Relaxed structures: TaMoN2

Films of TaMoN2 were cut with (10-10) or (11-20) faces. Each has the bulk's composition, and bare surfaces. The in-plane lattice was held at the bulk's, and all atoms relaxed.

TaMoN2 (P-3m1), relaxed in PBEsol (VASP):
{"group": "P-3m1", "cell": {"a": 2.867, "c": 5.741}, "sites": [["Mo", "1a", 0, 0, 0], ["N", "2d", "1/3", "2/3", 0.2476], ["Ta", "1b", 0, 0, 0.5]]}

The (10-10) surface of TaMoN2 (P-3m1), 12.4 Å film, relaxed in PBEsol (VASP):
20
Lattice="2.8665 0 0 0 5.7407 0 0 0 24.5851" pbc="T T F"
N 0 4.235 6.698
Ta 1.433 5.616 7.306
Mo 1.433 2.902 7.491
N 0 1.411 7.973
N 1.433 4.377 8.99
Ta 0 0.054 9.806
Mo 0 2.903 9.802
N 1.433 1.508 10.626
N 0 4.337 11.448
Ta 1.433 0.052 12.293
Mo 1.433 2.923 12.293
N 0 1.508 13.137
N 1.433 4.337 13.959
Ta 0 0.05 14.779
Mo 0 2.943 14.783
N 1.433 1.468 15.595
N 0 4.434 16.613
Mo 1.433 2.944 17.094
Ta 1.433 0.229 17.279
N 0 1.611 17.887

The (11-20) surface of TaMoN2 (P-3m1), 8.6 Å film, relaxed in PBEsol (VASP):
24
Lattice="5.7407 0 0 0 4.9649 0 0 0 20.1664" pbc="T T F"
N 1.511 0.958 6.614
Ta 0.052 2.482 6.615
N 4.334 4.007 6.614
Mo 2.923 2.482 6.787
Ta 0.052 0 7.836
Mo 2.923 0 7.828
N 4.382 1.621 7.898
N 1.463 3.344 7.898
N 1.493 0.814 9.379
Ta 0.052 2.482 9.377
Mo 2.923 2.482 9.402
N 4.352 4.151 9.379
Ta 0.052 0 10.789
Mo 2.923 0 10.764
N 4.352 1.669 10.788
N 1.493 3.296 10.788
N 1.463 0.862 12.268
Ta 0.052 2.482 12.33
Mo 2.923 2.482 12.338
N 4.382 4.103 12.268
Mo 2.923 0 13.379
Ta 0.052 0 13.552
N 4.334 1.525 13.553
N 1.511 3.44 13.553
